Computed properties of TaVMo (P4/nmm)

The starting structure is a calculated one from the Alexandria database (agm003608358).

Our DFT code relaxed the cell in r2SCAN, with our DFT code's soft PAW datasets, plane waves to 500 eV, Gaussian smearing of 0.1 eV. That geometry also served for the hybrid HSE06 (our DFT code). A copy was also relaxed with PBEsol (our DFT code) and the machine-learned potential MACE-MPA-0.

Computing times, on virtual CPUs of a shared AMD EPYC server
Method | k-points | One run
r2SCAN (our DFT code) | 12×12×4 | 39 s on 1 CPU
r2SCAN (VASP) | 12×12×4 | not given
PBEsol (our DFT code) | 12×12×4 | 23 s on 1 CPU
TM (VASP) | 12×12×4 | not given
r2SCAN+SOC (our DFT code) | 12×12×4 | 58 s on 2 CPUs
HSE06 (our DFT code) | 11×11×4 | 38 s on 6 CPUs
MACE-MPA-0 | n/a | under 1 s on 1 CPU
One run is the wall time to compute the 6-atom cell from scratch, at fixed geometry with those k-points, plus any analysis of its bands, orbitals and charges, which differs between methods.

HSE06 tends to make a metal's bands too wide and its moments too large, so a GGA is often nearer to measurement. The density of states is a broadened average over interpolated bands, and can be 20% or more from the value at the Fermi level itself.

The crystal is tetragonal (P4/nmm). Its primitive cell in POSCAR format:
TaVMo
1.0
3.1458 0 0
0 3.1458 0
0 0 9.4706
V Mo Ta
2 2 2
Direct
0.5 0 0.418
0 0.5 0.582
0.5 0 0.7334
0 0.5 0.2666
0.5 0 0.0958
0 0.5 0.9042

At 0 K, PBEsol finds no imaginary vibration at the zone centre.

Property | Method and value
Formation energy (eV/atom) | r2SCAN gives −0.083, PBEsol gives −0.078, MACE-MPA-0 gives −0.079
Volume per atom (Å³) | r2SCAN gives 15.62, PBEsol gives 15.29, MACE-MPA-0 gives 15.94
Bulk modulus (GPa) | PBEsol gives 223, MACE-MPA-0 gives 236
Density of states at E_F (states/eV per atom) | r2SCAN gives 1.04, HSE06 gives 0.85, PBEsol gives 1.05
Highest phonon at Γ (cm⁻¹) | PBEsol gives 287, MACE-MPA-0 gives 277

It has no band gap in r2SCAN, and the states at the Fermi level are mainly V d and Mo d. It has none in HSE06 either.